Relaxed structures: AgCrTiS4

One point defect at a time was put into AgCrTiS4: S vacancy (next to 2 Ag, 1 Cr and 2 Ti); Cr-on-Ti antisite (site 1 of 2). The perfect cell has 28 atoms. Its lattice was held, and the atoms relaxed.

AgCrTiS4 (P2), spin-polarized, relaxed in r2SCAN:
{"group": "P2", "cell": {"a": 5.994, "b": 6.937, "c": 6.458, "beta": 93.1}, "sites": [["Ag", "1a", 0, 0.0043, 0], ["Ag", "1a", 0, 0.4889, 0], ["Cr", "1b", 0, 0.4859, 0.5], ["Cr", "1d", 0.5, 0.23, 0.5], ["S", "2e", 0.1786, 0.7321, 0.7165], ["S", "2e", 0.1824, 0.2365, 0.7125], ["S", "2e", 0.321, 0.4785, 0.2893], ["S", "2e", 0.3246, 0.9815, 0.2887], ["Ti", "1b", 0, 0.9912, 0.5], ["Ti", "1d", 0.5, 0.7208, 0.5]]}

AgCrTiS4 (P2), spin-polarized, relaxed in PBEsol:
{"group": "P2", "cell": {"a": 5.865, "b": 6.776, "c": 6.34, "beta": 92.97}, "sites": [["Ag", "1c", 0.5, 0.0137, 0], ["Ag", "1c", 0.5, 0.4819, 0], ["Cr", "1b", 0, 0.2228, 0.5], ["Cr", "1d", 0.5, 0.494, 0.5], ["S", "2e", 0.1721, 0.9807, 0.7209], ["S", "2e", 0.1789, 0.4733, 0.7125], ["S", "2e", 0.3166, 0.2414, 0.2879], ["S", "2e", 0.3204, 0.733, 0.2736], ["Ti", "1b", 0, 0.7237, 0.5], ["Ti", "1d", 0.5, 0.9852, 0.5]]}

AgCrTiS4 (P2), spin-polarized, relaxed in r2SCAN+rVV10:
{"group": "P2", "cell": {"a": 5.97, "b": 6.907, "c": 6.378, "beta": 92.46}, "sites": [["Ag", "1a", 0, 0.4876, 0], ["Ag", "1a", 0, 0.9999, 0], ["Cr", "1b", 0, 0.4862, 0.5], ["Cr", "1d", 0.5, 0.23, 0.5], ["S", "2e", 0.1767, 0.7326, 0.7191], ["S", "2e", 0.1812, 0.2371, 0.7152], ["S", "2e", 0.3244, 0.4786, 0.286], ["S", "2e", 0.3278, 0.9819, 0.2848], ["Ti", "1b", 0, 0.9923, 0.5], ["Ti", "1d", 0.5, 0.722, 0.5]]}

AgCrTiS4 (P2), spin-polarized, relaxed in HSE06:
{"group": "P2", "cell": {"a": 5.974, "b": 6.942, "c": 6.591, "beta": 94.08}, "sites": [["Ag", "1a", 0, 0.0353, 0], ["Ag", "1a", 0, 0.5104, 0], ["Cr", "1b", 0, 0.4819, 0.5], ["Cr", "1d", 0.5, 0.2248, 0.5], ["S", "2e", 0.1829, 0.7292, 0.7106], ["S", "2e", 0.1841, 0.2321, 0.7066], ["S", "2e", 0.3178, 0.475, 0.2942], ["S", "2e", 0.3196, 0.9759, 0.2944], ["Ti", "1b", 0, 0.9857, 0.5], ["Ti", "1d", 0.5, 0.7158, 0.5]]}

AgCrTiS4 (P2), spin-polarized, relaxed in HISS:
{"group": "P2", "cell": {"a": 5.975, "b": 6.955, "c": 6.652, "beta": 95.7}, "sites": [["Ag", "1a", 0, 0.0598, 0], ["Ag", "1a", 0, 0.5329, 0], ["Cr", "1b", 0, 0.4774, 0.5], ["Cr", "1d", 0.5, 0.2204, 0.5], ["S", "2e", 0.1888, 0.2273, 0.7036], ["S", "2e", 0.1896, 0.726, 0.7071], ["S", "2e", 0.3121, 0.4717, 0.2974], ["S", "2e", 0.3126, 0.9715, 0.2971], ["Ti", "1b", 0, 0.9812, 0.5], ["Ti", "1d", 0.5, 0.7133, 0.5]]}

A neutral S vacancy (next to 2 Ag, 1 Cr and 2 Ti) in AgCrTiS4 (P2), 28-atom cell, spin-polarized, relaxed in r2SCAN:
27
Lattice="-5.6209 0 -6.469 6.3668 0 -6.4258 5.9939 -6.9372 0.0216" pbc="T T T"
S 5.459 -5.309 -10.998
S 2.476 -3.606 -11.036
S 2.486 -0.163 -11.001
Ti 6.527 -6.915 -9.652
Cr 3.475 -5.327 -9.629
Cr 6.44 -3.641 -9.54
Ti 3.497 -2.057 -9.535
S 1.47 -5.318 -8.287
S 1.454 -1.889 -8.254
S -1.574 -0.148 -8.282
S 7.511 -5.329 -8.157
S 4.477 -3.654 -8.18
S 4.464 -0.159 -8.226
Ag 7.936 -2.825 -7.234
Ag 0.377 -3.597 -6.399
Ag 0.326 -0.022 -6.4
S 5.018 -5.245 -4.621
S 5.194 -1.863 -4.635
S -0.837 -1.888 -4.471
S 2.076 -3.596 -4.418
S 2.068 -0.173 -4.431
Ti 5.912 -6.846 -3.264
Ti 3.342 -1.888 -3.302
Cr 3.079 -5.369 -3.168
Cr 6.106 -3.576 -3.213
S 4.085 -3.612 -1.816
Ag 0.332 -0.457 -0.316

A neutral S vacancy (next to 2 Ag, 1 Cr and 2 Ti) in AgCrTiS4 (P2), 28-atom cell, spin-polarized, relaxed in PBEsol:
27
Lattice="-5.5063 0 -6.3567 6.223 0 -6.3021 5.8646 -6.7759 0.0273" pbc="T T T"
S 2.392 -3.583 -10.882
S 5.33 -5.206 -10.837
S 2.463 -0.188 -10.812
Cr 3.406 -5.232 -9.46
Ti 6.415 -6.748 -9.404
Cr 6.271 -3.585 -9.419
Ti 3.416 -2.084 -9.386
S 1.468 -5.196 -8.098
S 1.422 -1.866 -8.054
S -1.567 -0.15 -8.084
S 7.376 -5.131 -7.962
S 4.409 -3.633 -8
S 4.332 -0.196 -8.034
Ag 6.166 -6.684 -6.261
Ag 0.343 -3.501 -6.28
S 5.138 -1.841 -4.57
S 4.899 -5.113 -4.535
S 2.042 -3.559 -4.362
S -0.815 -1.868 -4.449
S 2.047 -0.172 -4.408
Ti 3.29 -1.848 -3.252
Ti 5.8 -6.707 -3.167
Cr 3.023 -5.297 -3.1
Cr 5.981 -3.508 -3.13
S 3.992 -3.567 -1.758
Ag 1.46 -2.548 -0.936
Ag 0.131 -0.27 -0.146

A neutral S vacancy (next to 2 Ag, 1 Cr and 2 Ti) in AgCrTiS4 (P2), 28-atom cell, spin-polarized, relaxed in r2SCAN+rVV10:
27
Lattice="-5.6359 0 -6.426 6.3034 0 -6.3132 5.9697 -6.9069 0.0564" pbc="T T T"
S 5.388 -5.291 -10.857
S 2.419 -3.593 -10.912
S 2.439 -0.164 -10.877
Ti 6.455 -6.892 -9.5
Cr 3.408 -5.305 -9.495
Cr 6.365 -3.62 -9.393
Ti 3.432 -2.05 -9.399
S 1.409 -5.297 -8.16
S -1.638 -0.149 -8.175
S 1.39 -1.88 -8.129
S 4.379 -0.159 -8.079
S 7.421 -5.298 -8.002
S 4.403 -3.64 -8.031
Ag 7.872 -2.776 -7.109
Ag 0.317 -3.589 -6.318
Ag 0.265 -0.029 -6.323
S 4.989 -5.22 -4.552
S 5.164 -1.861 -4.574
S 2.064 -3.586 -4.382
S -0.849 -1.879 -4.446
S 2.056 -0.167 -4.396
Ti 5.88 -6.819 -3.184
Ti 3.301 -1.877 -3.249
Cr 3.052 -5.348 -3.113
Cr 6.066 -3.562 -3.141
S 4.04 -3.598 -1.755
Ag 0.268 -0.451 -0.278

A neutral Cr-on-Ti antisite (site 1 of 2) in AgCrTiS4 (P2), 28-atom cell, spin-polarized, relaxed in r2SCAN:
28
Lattice="-5.6209 0 -6.469 6.3668 0 -6.4258 5.9939 -6.9372 0.0216" pbc="T T T"
S 5.552 -5.299 -11.018
S 2.571 -3.595 -11.004
Cr 3.557 -5.327 -9.658
Ti 3.631 -1.877 -9.666
Ti 0.559 -0.122 -9.671
Cr 6.553 -3.579 -9.65
S 1.552 -5.308 -8.351
S 7.554 -5.299 -8.281
S 4.553 -3.607 -8.292
S 1.559 -1.841 -8.257
S -1.473 -0.12 -8.309
S 4.546 -0.1 -8.302
Ag 0.398 -6.911 -6.461
Ag 0.378 -3.64 -6.471
Ag 6.342 -6.911 -6.412
Ag 6.362 -3.64 -6.402
S 2.187 -3.607 -4.581
S -0.781 -1.855 -4.627
S 5.18 -1.841 -4.616
S -3.775 -0.12 -4.608
S 2.194 -0.1 -4.571
S 5.188 -5.308 -4.522
Cr 3.183 -5.327 -3.215
Cr 6.18 -3.545 -3.202
Ti 3.109 -1.877 -3.207
Cr 0.186 -0.119 -3.224
S 4.169 -3.595 -1.869
S 1.154 -1.855 -1.82

A neutral Cr-on-Ti antisite (site 1 of 2) in AgCrTiS4 (P2), 28-atom cell, spin-polarized, relaxed in PBEsol:
28
Lattice="-5.5063 0 -6.3567 6.223 0 -6.3021 5.8646 -6.7759 0.0273" pbc="T T T"
S 5.412 -5.151 -10.827
S 2.511 -3.542 -10.805
Cr 3.496 -5.242 -9.474
Cr 6.402 -3.481 -9.467
Ti 3.57 -1.817 -9.496
Ti 0.538 -0.143 -9.494
S 1.511 -5.177 -8.222
S 7.392 -5.151 -8.106
S 4.448 -3.559 -8.117
S 1.534 -1.803 -8.058
S -1.477 -0.123 -8.104
S 4.447 -0.086 -8.103
Ag 0.372 -3.574 -6.369
Ag 0.387 -6.694 -6.325
Ag 6.194 -6.694 -6.307
Ag 6.209 -3.574 -6.262
S -0.736 -1.808 -4.591
S 5.048 -1.803 -4.573
S -3.671 -0.123 -4.582
S 2.133 -3.559 -4.515
S 2.134 -0.086 -4.529
S 5.071 -5.177 -4.409
Cr 3.085 -5.242 -3.158
Cr 0.179 -0.138 -3.165
Cr 6.044 -3.399 -3.137
Ti 3.011 -1.817 -3.135
S 4.07 -3.542 -1.826
S 1.094 -1.808 -1.739

A neutral Cr-on-Ti antisite (site 1 of 2) in AgCrTiS4 (P2), 28-atom cell, spin-polarized, relaxed in r2SCAN+rVV10:
28
Lattice="-5.6359 0 -6.426 6.3034 0 -6.3132 5.9697 -6.9069 0.0564" pbc="T T T"
S 5.473 -5.272 -10.874
S 2.517 -3.581 -10.883
Ti 0.501 -0.107 -9.554
Cr 3.488 -5.304 -9.524
Cr 6.47 -3.56 -9.498
Ti 3.551 -1.867 -9.526
S 1.489 -5.283 -8.232
S -1.536 -0.119 -8.197
S 4.459 -0.098 -8.155
S 7.467 -5.272 -8.122
S 4.465 -3.592 -8.145
S 1.493 -1.831 -8.133
Ag 0.361 -6.902 -6.383
Ag 0.339 -3.622 -6.394
Ag 6.276 -6.902 -6.3
Ag 6.298 -3.622 -6.289
S -0.794 -1.846 -4.594
S -3.766 -0.119 -4.599
S 5.148 -5.283 -4.45
S 2.172 -3.592 -4.538
S 5.144 -1.831 -4.55
S 2.178 -0.098 -4.528
Cr 3.149 -5.304 -3.159
Ti 3.086 -1.867 -3.157
Cr 0.167 -0.12 -3.185
Cr 6.137 -3.526 -3.128
S 4.12 -3.581 -1.8
S 1.128 -1.846 -1.776
